Relaxed structures: TiNbMoAl

Shear strain was applied to TiNbMoAl between [001] and [110]. The strain is the decrease of the right angle between them, in hundredths of a radian. Only the atoms relaxed in the strained cells.

TiNbMoAl (P4mm), relaxed in LDA (GPAW):
{"group": "P4mm", "cell": {"a": 3.213, "c": 6.056}, "sites": [["Al", "1b", 0.5, 0.5, 0.7427], ["Mo", "1b", 0.5, 0.5, 0.2334], ["Nb", "1a", 0, 0, 0.476], ["Ti", "1a", 0, 0, 0.001]]}

TiNbMoAl (P4mm), relaxed in TM (VASP):
{"group": "P4mm", "cell": {"a": 3.261, "c": 6.116}, "sites": [["Al", "1b", 0.5, 0.5, 0.7421], ["Mo", "1b", 0.5, 0.5, 0.2347], ["Nb", "1a", 0, 0, 0.4779], ["Ti", "1a", 0, 0, 0.9984]]}

TiNbMoAl (P4mm), +1.8% shear strain between [001] and [110], relaxed in r2SCAN (our DFT code):
{"group": "Cm", "cell": {"a": 4.622, "b": 4.622, "c": 6.145, "beta": 91.03}, "sites": [["Al", "2a", 0.0001, 0.5, 0.7422], ["Mo", "2a", 0.4999, 0, 0.2343], ["Nb", "2a", 0.4974, 0.5, 0.4763], ["Ti", "2a", 0.0026, 0, 0.0003]]}

TiNbMoAl (P4mm), +1.8% shear strain between [001] and [110], relaxed in PBEsol (our DFT code):
{"group": "Cm", "cell": {"a": 4.584, "b": 4.584, "c": 6.111, "beta": 91.03}, "sites": [["Al", "2a", 0.0002, 0.5, 0.7425], ["Mo", "2a", 0.4998, 0, 0.2336], ["Nb", "2a", 0.4976, 0.5, 0.476], ["Ti", "2a", 0.0024, 0, 0.001]]}

TiNbMoAl (P4mm), +1.8% shear strain between [001] and [110], relaxed in LDA (GPAW):
{"group": "Cm", "cell": {"a": 4.544, "b": 4.544, "c": 6.057, "beta": 91.03}, "sites": [["Al", "2a", 0.0002, 0.5, 0.7427], ["Mo", "2a", 0.4997, 0, 0.2333], ["Nb", "2a", 0.4977, 0.5, 0.476], ["Ti", "2a", 0.0024, 0, 0.001]]}

TiNbMoAl (P4mm), +1.8% shear strain between [001] and [110], relaxed in r2SCAN+SOC (our DFT code):
{"group": "Cm", "cell": {"a": 4.624, "b": 4.624, "c": 6.137, "beta": 91.03}, "sites": [["Al", "2a", 0.0001, 0.5, 0.7422], ["Mo", "2a", 0.4999, 0, 0.2345], ["Nb", "2a", 0.4973, 0.5, 0.4764], ["Ti", "2a", 0.0027, 0, 0]]}

TiNbMoAl (P4mm), +1.8% shear strain between [001] and [110], relaxed in TM (VASP):
{"group": "Cm", "cell": {"a": 4.612, "b": 4.611, "c": 6.115, "beta": 91.03}, "sites": [["Al", "2a", 0.0001, 0.5, 0.7422], ["Mo", "2a", 0.4998, 0, 0.2347], ["Nb", "2a", 0.4975, 0.5, 0.478], ["Ti", "2a", 0.0026, 0, 0.9982]]}

TiNbMoAl (P4mm), +1.8% shear strain between [001] and [110], relaxed in HSE06 (our DFT code):
{"group": "Cm", "cell": {"a": 4.605, "b": 4.605, "c": 6.137, "beta": 91.03}, "sites": [["Al", "2a", 0.0002, 0.5, 0.7417], ["Mo", "2a", 0.4999, 0, 0.2341], ["Nb", "2a", 0.4976, 0.5, 0.475], ["Ti", "2a", 0.0023, 0, 0.0023]]}

TiNbMoAl (P4mm), +3.6% shear strain between [001] and [110], relaxed in r2SCAN (our DFT code):
{"group": "Cm", "cell": {"a": 4.623, "b": 4.622, "c": 6.146, "beta": 92.06}, "sites": [["Al", "2a", 0.4998, 0, 0.2578], ["Mo", "2a", 0.0001, 0.5, 0.7658], ["Nb", "2a", 0.0055, 0, 0.5235], ["Ti", "2a", 0.4946, 0.5, 0.9999]]}

TiNbMoAl (P4mm), +3.6% shear strain between [001] and [110], relaxed in PBEsol (our DFT code):
{"group": "Cm", "cell": {"a": 4.585, "b": 4.584, "c": 6.112, "beta": 92.06}, "sites": [["Al", "2a", 0.4997, 0, 0.2575], ["Mo", "2a", 0.0004, 0.5, 0.7664], ["Nb", "2a", 0.005, 0, 0.5238], ["Ti", "2a", 0.4949, 0.5, 0.9992]]}

TiNbMoAl (P4mm), +3.6% shear strain between [001] and [110], relaxed in LDA (GPAW):
{"group": "Cm", "cell": {"a": 4.545, "b": 4.544, "c": 6.057, "beta": 92.06}, "sites": [["Al", "2a", 0.4996, 0, 0.2572], ["Mo", "2a", 0.0005, 0.5, 0.7667], ["Nb", "2a", 0.0048, 0, 0.5238], ["Ti", "2a", 0.4951, 0.5, 0.9992]]}

TiNbMoAl (P4mm), +3.6% shear strain between [001] and [110], relaxed in r2SCAN+SOC (our DFT code):
{"group": "Cm", "cell": {"a": 4.625, "b": 4.624, "c": 6.138, "beta": 92.06}, "sites": [["Al", "2a", 0.4998, 0, 0.2578], ["Mo", "2a", 0.0001, 0.5, 0.7656], ["Nb", "2a", 0.0056, 0, 0.5233], ["Ti", "2a", 0.4945, 0.5, 0.0002]]}

TiNbMoAl (P4mm), +3.6% shear strain between [001] and [110], relaxed in TM (VASP):
{"group": "Cm", "cell": {"a": 4.612, "b": 4.611, "c": 6.116, "beta": 92.06}, "sites": [["Al", "2a", 0.4998, 0, 0.2578], ["Mo", "2a", 0.0002, 0.5, 0.7655], ["Nb", "2a", 0.0048, 0, 0.5218], ["Ti", "2a", 0.4951, 0.5, 0.0019]]}

TiNbMoAl (P4mm), +3.6% shear strain between [001] and [110], relaxed in HSE06 (our DFT code):
{"group": "Cm", "cell": {"a": 4.606, "b": 4.605, "c": 6.138, "beta": 92.06}, "sites": [["Al", "2a", 0.4997, 0, 0.2583], ["Mo", "2a", 0.5, 0, 0.766], ["Nb", "2a", 0.006, 0, 0.5248], ["Ti", "2a", 0.4943, 0.5, 0.9978]]}

TiNbMoAl (P4mm), +5.4% shear strain between [001] and [110], relaxed in r2SCAN (our DFT code):
{"group": "Cm", "cell": {"a": 4.624, "b": 4.622, "c": 6.147, "beta": 93.09}, "sites": [["Al", "2a", 0.4998, 0, 0.2577], ["Mo", "2a", 0.0001, 0.5, 0.7659], ["Nb", "2a", 0.0078, 0, 0.5232], ["Ti", "2a", 0.4923, 0.5, 0.0001]]}

TiNbMoAl (P4mm), +5.4% shear strain between [001] and [110], relaxed in PBEsol (our DFT code):
{"group": "Cm", "cell": {"a": 4.586, "b": 4.584, "c": 6.113, "beta": 93.09}, "sites": [["Al", "2a", 0.4996, 0, 0.2574], ["Mo", "2a", 0.0005, 0.5, 0.7665], ["Nb", "2a", 0.0072, 0, 0.5235], ["Ti", "2a", 0.4927, 0.5, 0.9995]]}

TiNbMoAl (P4mm), +5.4% shear strain between [001] and [110], relaxed in LDA (GPAW):
{"group": "Cm", "cell": {"a": 4.546, "b": 4.544, "c": 6.059, "beta": 93.09}, "sites": [["Al", "2a", 0.4995, 0, 0.2571], ["Mo", "2a", 0.0006, 0.5, 0.7668], ["Nb", "2a", 0.007, 0, 0.5235], ["Ti", "2a", 0.4929, 0.5, 0.9995]]}

TiNbMoAl (P4mm), +5.4% shear strain between [001] and [110], relaxed in r2SCAN+SOC (our DFT code):
{"group": "Cm", "cell": {"a": 4.626, "b": 4.624, "c": 6.139, "beta": 93.09}, "sites": [["Al", "2a", 0.4998, 0, 0.2577], ["Mo", "2a", 0.0001, 0.5, 0.7658], ["Nb", "2a", 0.0081, 0, 0.523], ["Ti", "2a", 0.492, 0.5, 0.0004]]}

TiNbMoAl (P4mm), +5.4% shear strain between [001] and [110], relaxed in TM (VASP):
{"group": "Cm", "cell": {"a": 4.613, "b": 4.611, "c": 6.117, "beta": 93.09}, "sites": [["Al", "2a", 0.4997, 0, 0.2577], ["Mo", "2a", 0.0002, 0.5, 0.7656], ["Nb", "2a", 0.0067, 0, 0.5215], ["Ti", "2a", 0.4934, 0.5, 0.0021]]}

TiNbMoAl (P4mm), +5.4% shear strain between [001] and [110], relaxed in HSE06 (our DFT code):
{"group": "Cm", "cell": {"a": 4.607, "b": 4.605, "c": 6.139, "beta": 93.09}, "sites": [["Al", "2a", 0.4996, 0, 0.2582], ["Mo", "2a", 0.5, 0, 0.7661], ["Nb", "2a", 0.0083, 0, 0.5246], ["Ti", "2a", 0.4922, 0.5, 0.998]]}
